Relaxed structures from a DFT study of As on N's site in AlN (P63mc)

They can include metastable forms and reference structures, such as a clean host or a free molecule. Learned potentials proposed many of the starting structures, and made any amorphous part.

A periodic cell (Al32AsN31, charge +4, net moment 2 μB), relaxed in HSE06:
64
Lattice="7.7677 2.6908 -4.9791 -1.5535 8.0724 -4.9791 7.7677 2.6908 4.9791" pbc="T T T"
N 4.641 9.837 -8.045
N 7.805 9.818 -7.935
Al 3.086 8.922 -7.42
Al 6.192 8.962 -7.424
Al 8.237 11.39 -7.067
N 7.758 6.325 -5.653
N 4.649 6.285 -5.559
N 6.188 8.943 -5.55
N 9.337 8.957 -5.555
N 10.893 11.653 -5.555
N 3.06 8.975 -5.532
Al 4.671 4.517 -4.978
Al 6.191 7.15 -4.978
Al 9.32 7.163 -4.974
Al 4.649 9.82 -4.97
Al 12.438 12.564 -4.974
Al -0.015 7.146 -4.872
Al 3.105 7.177 -4.95
Al 7.754 9.693 -4.93
Al 10.879 9.863 -4.949
As 8.137 4.272 -3.564
N 1.578 4.479 -3.101
N 4.643 4.481 -3.069
N 3.119 7.168 -3.056
N 6.208 7.192 -3.069
N 9.336 7.207 -3.066
N 12.379 7.195 -3.101
N 4.678 9.847 -3.101
N 10.872 9.868 -3.061
N 13.94 9.9 -3.1
N 10.936 4.476 -2.956
N 7.77 9.82 -3.048
Al -0.018 3.759 -2.587
Al 3.076 3.583 -2.452
Al 1.633 6.213 -2.46
Al 4.667 6.275 -2.472
Al 3.203 8.933 -2.46
Al 6.203 8.999 -2.452
Al 12.416 8.977 -2.476
Al 5.946 3.427 -2.38
Al 10.87 6.302 -2.445
Al 7.773 6.591 -2.38
Al 9.351 9.011 -2.441
Al -0.054 1.825 -1.006
N 13.937 6.264 -0.674
N 3.09 3.565 -0.561
N 6.208 3.586 -0.559
N 4.652 6.283 -0.589
N 7.766 6.285 -0.559
N 10.885 6.314 -0.571
N 6.225 8.995 -0.561
N 9.292 9.008 -0.553
N 9.354 3.569 -0.29
N 1.354 1.012 -0.101
Al 4.611 4.518 0.007
Al 7.702 4.523 -0.002
Al 11.018 4.583 0.049
Al 6.16 7.202 0.007
Al 9.355 7.208 0.009
Al 3.125 1.821 0.108
Al 9.374 3.557 1.831
N 10.915 4.506 1.931
N 7.746 4.497 2.028
Al 6.056 3.518 2.392

A periodic cell (Al32AsN31, charge +3, net moment 1 μB), relaxed in HSE06:
64
Lattice="7.7677 2.6908 -4.9791 -1.5535 8.0724 -4.9791 7.7677 2.6908 4.9791" pbc="T T T"
N 4.649 9.841 -8.047
N 7.841 9.768 -7.922
Al 3.089 8.927 -7.423
Al 6.211 8.962 -7.431
Al 8.162 11.433 -7.135
Al 7.683 4.533 -5.887
N 7.75 6.36 -5.683
N 4.65 6.284 -5.561
N 6.189 8.952 -5.556
N 9.355 8.945 -5.546
N 3.055 8.975 -5.534
N 10.912 11.643 -5.545
Al 4.662 4.509 -4.981
Al 6.194 7.161 -4.982
Al 9.314 7.155 -4.978
Al 7.768 9.705 -4.951
Al 4.648 9.826 -4.977
Al 12.442 12.574 -4.979
Al 3.104 7.177 -4.949
Al 10.886 9.859 -4.948
Al -0.014 7.159 -4.839
As 8.086 4.301 -3.437
N 1.585 4.467 -3.109
N 4.619 4.479 -3.072
N 3.128 7.164 -3.058
N 6.198 7.214 -3.072
N 9.337 7.198 -3.068
N 12.381 7.199 -3.111
N 4.692 9.848 -3.109
N 7.779 9.821 -3.058
N 10.875 9.866 -3.058
N 13.938 9.896 -3.111
N 10.997 4.471 -2.943
Al -0.016 3.749 -2.588
Al 3.072 3.569 -2.454
Al 1.641 6.204 -2.454
Al 4.669 6.274 -2.481
Al 10.88 6.285 -2.452
Al 3.215 8.931 -2.454
Al 6.213 9.009 -2.454
Al 12.421 8.974 -2.48
Al 5.961 3.452 -2.408
Al 7.759 6.566 -2.407
Al 9.349 9.006 -2.443
N 13.901 6.253 -0.704
N 3.087 3.554 -0.561
N 6.204 3.59 -0.571
N 4.657 6.28 -0.597
N 7.761 6.286 -0.571
N 10.877 6.309 -0.577
N 6.234 9.003 -0.561
N 9.29 9.012 -0.555
N 9.365 3.562 -0.286
N 1.327 1.028 -0.029
Al 4.61 4.513 0
Al 7.711 4.517 -0.016
Al 11.015 4.565 0.028
Al 6.164 7.205 0
Al 9.349 7.207 0.003
Al 3.114 1.814 0.14
Al 9.366 3.562 1.833
N 10.919 4.498 1.921
N 7.744 4.498 2.037
Al 6.066 3.521 2.391

A periodic cell (Al32AsN31, charge +2, net moment 2 μB), relaxed in HSE06:
64
Lattice="7.7677 2.6908 -4.9791 -1.5535 8.0724 -4.9791 7.7677 2.6908 4.9791" pbc="T T T"
N 7.828 9.794 -8.042
N 4.65 9.872 -8.04
Al 6.226 8.992 -7.445
Al 7.777 4.481 -5.72
N 7.761 6.325 -5.629
N 3.121 8.963 -5.565
N 6.221 8.974 -5.56
N 9.336 8.956 -5.557
N 10.895 11.656 -5.557
N 4.666 6.277 -5.541
Al 4.652 4.491 -4.969
Al 0.021 7.169 -4.967
Al 3.114 7.173 -4.959
Al 6.206 7.182 -4.969
Al 9.314 7.167 -4.971
Al 4.669 9.832 -4.959
Al 7.779 9.818 -4.954
Al 10.876 9.867 -4.973
Al 12.433 12.57 -4.971
As 7.812 4.46 -3.239
N 1.551 4.473 -3.085
N 4.563 4.49 -3.063
N 10.972 4.472 -3.063
N 3.111 7.175 -3.064
N 9.313 7.185 -3.061
N 12.379 7.2 -3.068
N 6.163 7.259 -3.063
N 7.785 9.832 -3.073
N 4.672 9.876 -3.086
N 10.883 9.864 -3.078
N 13.937 9.9 -3.068
Al 3.042 3.571 -2.464
Al 1.605 6.227 -2.471
Al 4.651 6.285 -2.473
Al 10.863 6.26 -2.466
Al 3.18 8.953 -2.471
Al 6.198 9.036 -2.464
Al 9.357 8.993 -2.471
Al 12.417 8.978 -2.456
Al 10.873 11.62 -2.471
Al 9.649 3.402 -2.351
Al 5.875 3.461 -2.325
Al 7.71 6.639 -2.324
N 1.611 0.865 -0.664
N 13.939 6.263 -0.65
N 3.094 3.574 -0.568
N 4.658 6.282 -0.582
N 10.876 6.273 -0.581
N 6.221 8.99 -0.568
N 9.335 8.963 -0.586
N 6.19 3.591 -0.503
N 9.352 3.572 -0.503
N 7.754 6.3 -0.502
Al 3.125 1.782 0.012
Al 4.609 4.517 0.039
Al 7.774 4.483 0.034
Al 10.924 4.502 0.025
Al 6.162 7.206 0.039
Al 9.357 7.188 0.021
N 10.915 4.489 1.906
N 7.766 4.487 2.037
Al 9.414 3.536 2.411
Al 6.114 3.564 2.417
Al 7.74 6.379 2.417

A periodic cell (Al32AsN31, charge +1, net moment 1 μB), relaxed in HSE06:
64
Lattice="7.7677 2.6908 -4.9791 -1.5535 8.0724 -4.9791 7.7677 2.6908 4.9791" pbc="T T T"
N 7.828 9.798 -8.048
N 4.652 9.88 -8.042
Al 6.227 8.989 -7.452
N 7.759 6.341 -5.669
N 3.123 8.958 -5.565
N 6.219 8.982 -5.565
N 9.339 8.956 -5.558
N 10.897 11.655 -5.557
Al 7.78 4.484 -5.504
N 4.667 6.277 -5.542
Al 0.024 7.183 -4.98
Al 3.116 7.172 -4.959
Al 6.218 7.183 -4.983
Al 9.299 7.162 -4.98
Al 10.878 9.867 -4.973
Al 12.431 12.587 -4.979
Al 4.665 9.833 -4.949
Al 7.782 9.819 -4.947
As 7.821 4.452 -3.199
N 1.559 4.475 -3.084
N 4.57 4.488 -3.068
N 10.964 4.469 -3.068
N 3.111 7.175 -3.063
N 9.307 7.179 -3.064
N 12.381 7.203 -3.067
N 6.166 7.256 -3.069
N 7.782 9.83 -3.074
N 4.673 9.869 -3.082
N 10.879 9.866 -3.075
N 13.936 9.896 -3.069
Al 3.049 3.57 -2.464
Al 1.599 6.228 -2.473
Al 4.655 6.283 -2.48
Al 10.866 6.26 -2.472
Al 3.175 8.958 -2.472
Al 6.202 9.032 -2.464
Al 9.348 8.99 -2.473
Al 12.418 8.977 -2.459
Al 10.872 11.63 -2.473
Al 9.625 3.412 -2.334
Al 5.9 3.48 -2.307
Al 7.705 6.611 -2.313
N 1.622 0.86 -0.705
N 13.929 6.261 -0.686
N 3.088 3.574 -0.567
N 4.66 6.28 -0.586
N 10.869 6.27 -0.585
N 6.218 8.994 -0.567
N 9.341 8.963 -0.587
N 6.166 3.579 -0.481
N 9.375 3.558 -0.483
N 7.753 6.324 -0.487
Al 3.114 1.772 0
Al 4.605 4.511 0.046
Al 7.774 4.481 -0.006
Al 10.925 4.498 0.032
Al 6.165 7.212 0.044
Al 9.354 7.19 0.028
Al 12.427 7.172 -0.002
N 7.765 4.488 1.945
N 10.915 4.492 1.905
Al 6.152 3.581 2.411
Al 9.378 3.557 2.401
Al 7.745 6.34 2.409

A periodic cell (Al32AsN31), relaxed in HSE06:
64
Lattice="7.7677 2.6908 -4.9791 -1.5535 8.0724 -4.9791 7.7677 2.6908 4.9791" pbc="T T T"
N 4.609 9.809 -8.044
N 7.835 9.792 -8.044
Al 6.216 8.993 -7.459
N 7.761 6.339 -5.677
N 3.11 8.953 -5.556
N 6.219 8.979 -5.566
N 9.339 8.958 -5.559
N 10.895 11.653 -5.559
N 4.668 6.276 -5.542
Al 7.766 4.488 -5.388
Al 0.017 7.193 -4.97
Al 3.118 7.171 -4.951
Al 6.226 7.18 -4.977
Al 9.299 7.165 -4.966
Al 4.659 9.834 -4.953
Al 10.881 9.865 -4.972
Al 12.427 12.584 -4.966
Al 7.781 9.826 -4.95
N 1.561 4.472 -3.083
N 4.568 4.47 -3.067
As 7.776 4.482 -3.116
N 10.974 4.466 -3.066
N 3.127 7.165 -3.057
N 12.384 7.202 -3.071
N 6.182 7.266 -3.067
N 9.347 7.252 -3.065
N 7.778 9.845 -3.071
N 4.677 9.869 -3.083
N 10.879 9.866 -3.076
N 13.938 9.894 -3.071
Al 3.054 3.569 -2.462
Al 1.602 6.226 -2.472
Al 4.684 6.267 -2.482
Al 10.856 6.268 -2.48
Al 3.178 8.956 -2.472
Al 6.205 9.028 -2.462
Al 9.352 9.009 -2.469
Al 12.418 8.977 -2.464
Al 10.857 11.616 -2.469
Al 5.954 3.445 -2.357
Al 9.593 3.432 -2.355
Al 7.763 6.578 -2.357
N 1.604 0.869 -0.698
N 13.928 6.257 -0.697
N 3.084 3.572 -0.563
N 4.665 6.278 -0.585
N 10.87 6.273 -0.587
N 6.217 9 -0.563
N 9.338 8.978 -0.577
N 6.15 3.561 -0.493
N 9.38 3.555 -0.49
N 7.76 6.349 -0.493
Al 7.764 4.489 -0.059
Al 3.102 1.774 0.009
Al 4.613 4.5 0.036
Al 10.918 4.495 0.029
Al 6.179 7.212 0.036
Al 9.35 7.196 0.026
Al 12.432 7.166 0.002
N 7.759 4.492 1.898
N 10.9 4.489 1.907
Al 6.163 3.587 2.405
Al 9.35 3.573 2.405
Al 7.744 6.326 2.405

A periodic cell (Al32AsN31, charge -1, net moment 1 μB), relaxed in HSE06:
64
Lattice="7.7677 2.6908 -4.9791 -1.5535 8.0724 -4.9791 7.7677 2.6908 4.9791" pbc="T T T"
N 7.784 9.736 -8.105
N 4.615 9.807 -8.035
Al 6.214 8.984 -7.461
Al 8.214 11.404 -7.283
N 7.767 6.325 -5.661
N 4.688 6.265 -5.56
N 3.115 8.946 -5.571
N 6.22 8.975 -5.559
N 9.341 8.928 -5.514
N 10.922 11.667 -5.514
Al 7.778 4.481 -5.342
Al 9.308 7.15 -4.957
Al 3.137 7.16 -4.973
Al 6.235 7.174 -4.978
Al 10.875 9.868 -4.972
Al 12.446 12.584 -4.957
Al 4.649 9.825 -4.934
Al 7.788 9.83 -4.941
As 7.89 4.416 -3.061
N 1.57 4.509 -3.064
N 4.607 4.455 -3.072
N 10.998 4.539 -3.126
N 3.203 7.122 -3.111
N 6.214 7.239 -3.072
N 9.352 7.247 -3.056
N 12.394 7.206 -3.069
N 4.65 9.843 -3.064
N 7.769 9.839 -3.062
N 10.882 9.864 -3.074
N 13.94 9.884 -3.069
Al 3.064 3.591 -2.472
Al 4.713 6.25 -2.491
Al 10.863 6.274 -2.482
Al 6.191 9.008 -2.472
Al 9.348 9.005 -2.477
Al 12.426 8.973 -2.471
Al 10.859 11.622 -2.478
Al 5.999 3.447 -2.358
Al 1.61 6.33 -2.444
Al 7.783 6.538 -2.358
Al 3.093 8.897 -2.444
N 1.608 0.867 -0.71
N 13.943 6.258 -0.682
N 3.092 3.583 -0.585
N 4.669 6.275 -0.588
N 10.874 6.274 -0.58
N 6.213 8.988 -0.585
N 9.347 8.977 -0.592
N 6.149 3.556 -0.484
N 7.764 6.353 -0.484
N 9.359 3.568 -0.428
Al 3.11 1.785 -0.011
Al 4.614 4.495 0.039
Al 7.759 4.491 -0.044
Al 10.918 4.488 0.038
Al 6.183 7.213 0.039
Al 9.352 7.208 0.045
Al 12.442 7.161 0.001
Al 7.779 9.871 -0.011
N 7.747 4.499 1.91
N 10.9 4.5 1.917
Al 6.162 3.569 2.418
Al 9.341 3.578 2.393
Al 7.759 6.336 2.418

A periodic cell (Al32AsN31, charge -2), relaxed in HSE06:
64
Lattice="7.7677 2.6908 -4.9791 -1.5535 8.0724 -4.9791 7.7677 2.6908 4.9791" pbc="T T T"
N 7.734 9.702 -8.148
N 4.618 9.807 -8.024
Al 6.207 8.977 -7.46
Al 8.286 11.363 -7.271
N 7.768 6.319 -5.654
N 4.703 6.255 -5.583
N 3.113 8.942 -5.589
N 6.213 8.973 -5.553
N 9.336 8.898 -5.467
N 10.946 11.686 -5.467
Al 7.781 4.479 -5.331
Al 3.151 7.152 -4.997
Al 6.238 7.172 -4.978
Al 10.859 9.877 -4.981
Al 9.311 7.134 -4.947
Al 4.633 9.818 -4.918
Al 7.791 9.836 -4.946
Al 12.461 12.589 -4.947
N 11.001 4.599 -3.17
N 3.279 7.078 -3.169
N 4.629 4.44 -3.074
N 1.57 4.541 -3.054
N 6.239 7.228 -3.074
N 12.396 7.213 -3.071
N 4.622 9.827 -3.054
N 7.755 9.84 -3.061
N 10.88 9.865 -3.076
N 13.935 9.879 -3.071
As 7.93 4.393 -3.042
N 9.353 7.245 -3.046
Al 3.06 3.612 -2.484
Al 4.74 6.234 -2.498
Al 10.866 6.284 -2.482
Al 6.171 9.001 -2.484
Al 9.34 9.006 -2.493
Al 12.426 8.972 -2.482
Al 10.854 11.628 -2.493
Al 6.018 3.444 -2.351
Al 1.624 6.459 -2.415
Al 7.795 6.523 -2.351
Al 2.987 8.821 -2.415
N 1.606 0.868 -0.722
N 13.948 6.261 -0.675
N 3.093 3.59 -0.605
N 4.668 6.276 -0.591
N 10.873 6.28 -0.574
N 6.207 8.983 -0.605
N 9.35 8.981 -0.61
N 6.143 3.555 -0.475
N 7.762 6.359 -0.475
N 9.33 3.584 -0.385
Al 3.113 1.793 -0.026
Al 4.606 4.494 0.038
Al 7.746 4.499 -0.023
Al 10.914 4.482 0.033
Al 6.18 7.22 0.038
Al 12.445 7.159 0.001
Al 7.773 9.865 -0.025
Al 9.351 7.225 0.061
N 7.729 4.509 1.924
N 10.893 4.512 1.918
Al 6.15 3.554 2.423
Al 9.33 3.585 2.376
Al 7.767 6.354 2.423

A periodic cell (Al32AsN31, charge +4), relaxed in HSE06:
64
Lattice="7.7677 2.6908 -4.9791 -1.5535 8.0724 -4.9791 7.7677 2.6908 4.9791" pbc="T T T"
N 7.781 9.826 -8.056
N 4.688 9.897 -8.044
Al 6.22 8.986 -7.409
N 3.119 8.944 -5.587
N 10.902 11.633 -5.553
N 4.66 6.266 -5.508
N 6.217 8.937 -5.537
N 9.298 8.917 -5.536
N 7.755 6.092 -5.117
Al 4.691 4.484 -4.955
Al 3.102 7.17 -4.959
Al 9.346 7.153 -4.991
Al 4.65 9.819 -4.977
Al 7.755 9.816 -4.98
Al 10.84 9.849 -4.966
Al 12.428 12.582 -4.97
Al 6.155 7.18 -4.864
As 8.153 5.24 -3.459
N 4.644 4.496 -3.054
N 10.989 4.457 -3.073
N 3.069 7.154 -3.065
N 12.356 7.206 -3.074
N 7.776 9.815 -3.101
N 10.86 9.83 -3.071
N 4.626 9.896 -3.11
N 1.579 4.473 -3.038
N 9.197 6.947 -2.976
N 6.079 7.328 -2.975
N 13.91 9.895 -3.001
Al 3.095 3.557 -2.46
Al 1.565 6.241 -2.457
Al 4.606 6.291 -2.452
Al 3.175 8.923 -2.47
Al 9.327 9.003 -2.469
Al 6.145 9.104 -2.477
Al 10.894 11.627 -2.49
Al 9.608 3.44 -2.447
Al 5.985 3.495 -2.368
Al 10.911 6.211 -2.433
Al 12.395 8.961 -2.408
Al 7.513 6.84 -1.974
Al 0.028 1.721 -0.924
N 1.623 0.836 -0.7
N 3.096 3.556 -0.564
N 9.325 3.583 -0.595
N 4.617 6.264 -0.566
N 10.911 6.263 -0.566
N 13.964 6.262 -0.648
N 9.315 8.931 -0.606
N 6.216 8.976 -0.579
N 6.21 3.589 -0.546
N 7.721 6.321 -0.208
Al 3.132 1.756 -0.007
Al 7.77 4.405 0.011
Al 4.614 4.497 0.029
Al 10.929 4.482 -0.001
Al 7.771 9.856 0
Al 9.458 7.211 0.057
Al 5.992 7.269 0.127
N 10.931 4.486 1.873
Al 7.736 6.332 1.853
N 7.769 4.459 2.048
Al 6.06 3.55 2.422
Al 9.477 3.507 2.401

A periodic cell (Al32AsN31, charge +3, net moment 3 μB), relaxed in HSE06:
64
Lattice="7.7677 2.6908 -4.9791 -1.5535 8.0724 -4.9791 7.7677 2.6908 4.9791" pbc="T T T"
N 7.796 9.836 -8.038
N 4.648 9.854 -8.042
Al 6.213 8.984 -7.435
N 7.765 6.324 -5.631
N 3.113 8.968 -5.558
N 6.217 8.967 -5.551
N 9.326 8.966 -5.56
N 10.881 11.66 -5.56
N 4.665 6.278 -5.54
Al 4.658 4.495 -4.974
Al 0.01 7.168 -4.972
Al 3.111 7.175 -4.959
Al 6.206 7.176 -4.974
Al 9.321 7.176 -4.975
Al 4.667 9.821 -4.95
Al 10.872 9.87 -4.971
Al 12.429 12.559 -4.975
Al 7.769 9.81 -4.94
As 7.783 4.479 -3.412
N 1.565 4.488 -3.081
N 4.622 4.483 -3.06
N 10.916 4.478 -3.059
N 3.113 7.174 -3.063
N 6.198 7.212 -3.06
N 9.327 7.195 -3.063
N 12.38 7.196 -3.067
N 7.781 9.827 -3.063
N 4.665 9.858 -3.081
N 10.885 9.862 -3.077
N 13.942 9.901 -3.067
Al 3.059 3.581 -2.462
Al 1.602 6.242 -2.47
Al 4.657 6.283 -2.463
Al 10.863 6.275 -2.456
Al 3.164 8.948 -2.47
Al 6.197 9.017 -2.462
Al 9.364 9 -2.466
Al 12.419 8.976 -2.456
Al 10.871 11.61 -2.466
Al 5.881 3.407 -2.295
Al 9.67 3.388 -2.285
Al 7.759 6.66 -2.294
Al 0.001 1.795 -0.861
N 13.943 6.26 -0.652
N 1.595 0.874 -0.649
N 3.1 3.581 -0.571
N 4.655 6.284 -0.579
N 10.88 6.279 -0.572
N 6.218 8.982 -0.571
N 9.327 8.967 -0.579
N 6.2 3.588 -0.493
N 9.337 3.58 -0.486
N 7.762 6.294 -0.493
Al 3.12 1.792 0.007
Al 4.611 4.521 0.041
Al 7.767 4.487 0.049
Al 10.926 4.514 0.039
Al 6.159 7.203 0.041
Al 9.365 7.195 0.029
N 10.917 4.496 1.916
N 7.766 4.488 2.053
Al 6.101 3.547 2.4
Al 9.424 3.53 2.399
Al 7.748 6.4 2.401

A periodic cell (Al32AsN31, charge +6), relaxed in DD-RSH-CAM:
64
Lattice="7.7677 2.6908 -4.9791 -1.5535 8.0724 -4.9791 7.7677 2.6908 4.9791" pbc="T T T"
N 4.708 9.847 -8.092
N 7.775 9.824 -8.048
Al 6.216 8.964 -7.418
N 3.085 8.91 -5.594
N 10.903 11.62 -5.596
N 4.633 6.221 -5.528
N 6.196 8.958 -5.532
N 9.305 8.954 -5.54
N 7.753 6.179 -5.172
Al 6.126 7.189 -5.074
Al 9.378 7.184 -5.08
Al 3.091 7.136 -4.987
Al 4.61 9.82 -5.006
Al 7.751 9.819 -4.976
Al 10.867 9.853 -5.006
Al 12.438 12.524 -5.019
Al -0.01 7.197 -4.946
As 7.745 5.893 -3.347
N 4.682 4.454 -3.077
N 10.846 4.453 -3.083
N 3.113 7.127 -3.096
N 12.338 7.153 -3.078
N 4.592 9.844 -3.137
N 7.77 9.789 -3.084
N 10.925 9.847 -3.113
N 1.614 4.466 -2.971
N 6.357 7.103 -2.984
N 9.144 7.084 -2.97
N 13.921 9.86 -2.961
Al 9.409 9.046 -2.611
Al 6.122 9.071 -2.619
Al 1.589 6.247 -2.45
Al 4.648 6.219 -2.458
Al 3.103 8.915 -2.505
Al 10.902 11.614 -2.504
Al 6 3.429 -2.392
Al 9.564 3.414 -2.361
Al 3.131 3.521 -2.443
Al 10.848 6.211 -2.437
Al 12.396 8.909 -2.431
Al 7.758 7.649 -1.471
Al 0.003 1.735 -0.84
N 13.978 6.209 -0.658
N 6.314 8.821 -0.69
N 9.211 8.813 -0.687
N 1.579 0.841 -0.647
N 3.104 3.535 -0.563
N 6.216 3.574 -0.572
N 9.314 3.569 -0.551
N 4.614 6.224 -0.588
N 10.925 6.224 -0.569
N 7.761 6.326 -0.162
Al 3.1 1.747 -0.009
Al 7.762 4.422 0.017
Al 4.617 4.458 0.025
Al 10.935 4.452 0.015
Al 12.474 7.117 0.004
Al 5.987 7.133 0.172
Al 9.539 7.128 0.165
N 10.923 4.452 1.887
Al 7.764 6.316 1.91
N 7.761 4.447 2.081
Al 6.068 3.523 2.427
Al 9.44 3.51 2.432

A periodic cell (Al32AsN31, charge +5, net moment 1 μB), relaxed in DD-RSH-CAM:
64
Lattice="7.7677 2.6908 -4.9791 -1.5535 8.0724 -4.9791 7.7677 2.6908 4.9791" pbc="T T T"
N 4.611 9.917 -8.069
N 7.788 9.952 -8.004
Al 6.139 8.98 -7.458
Al 3.071 8.98 -7.419
Al 9.363 10.739 -6.449
N 7.712 6.346 -5.584
N 6.163 8.984 -5.587
N 9.292 9.073 -5.633
N 10.77 11.634 -5.633
N 4.596 6.316 -5.537
N 3.064 9.013 -5.511
Al 7.655 4.55 -5.211
Al 4.595 4.542 -4.974
Al 3.049 7.209 -4.983
Al 6.133 7.203 -4.974
Al 9.274 7.193 -4.984
Al 4.65 9.914 -5.034
Al 12.39 12.59 -4.984
Al 7.636 9.783 -4.87
Al 10.968 9.813 -4.835
N 1.493 4.382 -3.143
N 4.53 4.541 -3.078
N 9.253 7.194 -3.09
N 12.378 7.19 -3.084
N 6.101 7.261 -3.078
N 13.944 9.903 -3.085
N 4.72 9.971 -3.143
N 10.812 4.426 -3.025
N 2.961 7.26 -2.992
N 7.745 9.893 -3.032
N 10.847 9.882 -3.011
As 9.095 3.72 -2.662
Al 1.529 6.082 -2.689
Al 3.265 9.089 -2.688
Al 3.043 3.588 -2.455
Al 5.998 3.606 -2.491
Al 4.599 6.315 -2.453
Al 10.829 6.338 -2.478
Al 7.644 6.457 -2.49
Al 6.183 9.025 -2.455
Al 9.294 8.995 -2.44
Al 12.407 8.982 -2.449
N 9.405 3.54 -0.676
N 3.059 3.624 -0.565
N 6.208 3.626 -0.641
N 4.649 6.286 -0.575
N 7.731 6.265 -0.641
N 10.836 6.317 -0.607
N 13.895 6.294 -0.605
N 6.158 8.993 -0.565
N 1.476 0.942 -0.53
N 9.261 8.986 -0.532
Al 9.274 7.162 -0.055
Al 3.054 1.833 -0.042
Al 4.634 4.506 0.006
Al 7.713 4.517 -0.001
Al 6.183 7.189 0.006
Al 7.707 9.894 -0.042
Al 10.881 4.641 0.109
N 7.744 4.499 1.895
N 10.841 4.491 1.947
Al 6.166 3.644 2.464
Al 9.284 3.61 2.506
Al 7.695 6.293 2.464

A periodic cell (Al32AsN31, charge +4, net moment 2 μB), relaxed in DD-RSH-CAM:
64
Lattice="7.7677 2.6908 -4.9791 -1.5535 8.0724 -4.9791 7.7677 2.6908 4.9791" pbc="T T T"
N 4.638 9.839 -8.044
N 7.808 9.817 -7.933
Al 3.084 8.92 -7.421
Al 6.191 8.963 -7.422
Al 8.244 11.386 -7.066
N 7.758 6.323 -5.657
N 4.649 6.286 -5.558
N 9.336 8.957 -5.556
N 10.893 11.653 -5.556
N 6.189 8.941 -5.55
N 3.06 8.975 -5.532
Al 4.672 4.517 -4.978
Al 6.192 7.149 -4.978
Al 9.319 7.163 -4.974
Al 4.65 9.82 -4.968
Al 12.438 12.566 -4.974
Al -0.015 7.143 -4.869
Al 3.104 7.177 -4.949
Al 7.753 9.692 -4.93
Al 10.879 9.864 -4.949
As 8.151 4.263 -3.57
N 1.577 4.478 -3.1
N 4.641 4.479 -3.067
N 3.12 7.168 -3.054
N 6.209 7.195 -3.067
N 9.334 7.208 -3.064
N 12.377 7.195 -3.099
N 4.678 9.849 -3.101
N 7.77 9.821 -3.052
N 10.871 9.868 -3.061
N 13.94 9.901 -3.099
N 10.937 4.475 -2.954
Al -0.019 3.76 -2.587
Al 3.072 3.581 -2.453
Al 1.635 6.21 -2.46
Al 4.667 6.274 -2.47
Al 3.207 8.934 -2.46
Al 6.202 9.002 -2.453
Al 12.415 8.977 -2.475
Al 5.936 3.422 -2.375
Al 10.869 6.302 -2.443
Al 7.772 6.602 -2.375
Al 9.352 9.013 -2.442
Al -0.056 1.826 -1.01
N 13.938 6.265 -0.678
N 3.09 3.565 -0.561
N 6.205 3.586 -0.559
N 4.652 6.284 -0.588
N 7.765 6.287 -0.559
N 10.886 6.314 -0.57
N 6.225 8.995 -0.561
N 9.292 9.007 -0.553
N 9.356 3.568 -0.293
N 1.351 1.014 -0.101
Al 4.609 4.52 0.01
Al 7.701 4.523 -0.006
Al 11.019 4.584 0.049
Al 6.158 7.202 0.01
Al 9.357 7.208 0.011
Al 3.127 1.823 0.11
Al 9.376 3.556 1.818
N 10.915 4.505 1.927
N 7.749 4.495 2.029
Al 6.055 3.518 2.391

A periodic cell (Al32AsN31, charge +3, net moment 1 μB), relaxed in DD-RSH-CAM:
64
Lattice="7.7677 2.6908 -4.9791 -1.5535 8.0724 -4.9791 7.7677 2.6908 4.9791" pbc="T T T"
N 4.647 9.842 -8.046
N 7.843 9.766 -7.92
Al 3.088 8.926 -7.423
Al 6.21 8.963 -7.429
Al 8.167 11.43 -7.136
Al 7.683 4.533 -5.889
N 7.749 6.359 -5.686
N 4.65 6.285 -5.56
N 6.19 8.951 -5.556
N 9.354 8.945 -5.547
N 3.056 8.975 -5.535
N 10.912 11.644 -5.547
Al 4.663 4.509 -4.982
Al 6.194 7.16 -4.982
Al 9.313 7.155 -4.979
Al 7.768 9.704 -4.951
Al 4.649 9.826 -4.974
Al 12.442 12.574 -4.979
Al 3.103 7.178 -4.948
Al 10.886 9.86 -4.948
Al -0.014 7.157 -4.837
As 8.096 4.295 -3.44
N 1.583 4.466 -3.108
N 4.618 4.478 -3.07
N 3.128 7.164 -3.057
N 6.199 7.216 -3.07
N 9.335 7.199 -3.067
N 12.38 7.198 -3.109
N 4.691 9.849 -3.108
N 7.779 9.822 -3.062
N 10.874 9.867 -3.058
N 13.938 9.897 -3.109
N 11 4.47 -2.941
Al -0.017 3.749 -2.588
Al 3.069 3.568 -2.455
Al 1.641 6.201 -2.455
Al 4.669 6.274 -2.479
Al 3.217 8.933 -2.455
Al 6.213 9.012 -2.455
Al 12.42 8.974 -2.48
Al 5.953 3.448 -2.404
Al 10.879 6.286 -2.45
Al 7.758 6.574 -2.404
Al 9.35 9.008 -2.444
N 13.902 6.254 -0.707
N 3.087 3.554 -0.561
N 6.202 3.589 -0.57
N 4.657 6.281 -0.595
N 7.76 6.288 -0.57
N 10.878 6.309 -0.576
N 6.233 9.003 -0.561
N 9.29 9.011 -0.555
N 9.367 3.561 -0.288
N 1.323 1.03 -0.026
Al 4.609 4.514 0.003
Al 7.71 4.518 -0.021
Al 11.015 4.565 0.028
Al 6.163 7.205 0.003
Al 9.35 7.205 0.005
Al 3.116 1.816 0.142
Al 9.367 3.561 1.821
N 10.919 4.497 1.917
N 7.748 4.496 2.037
Al 6.066 3.522 2.391
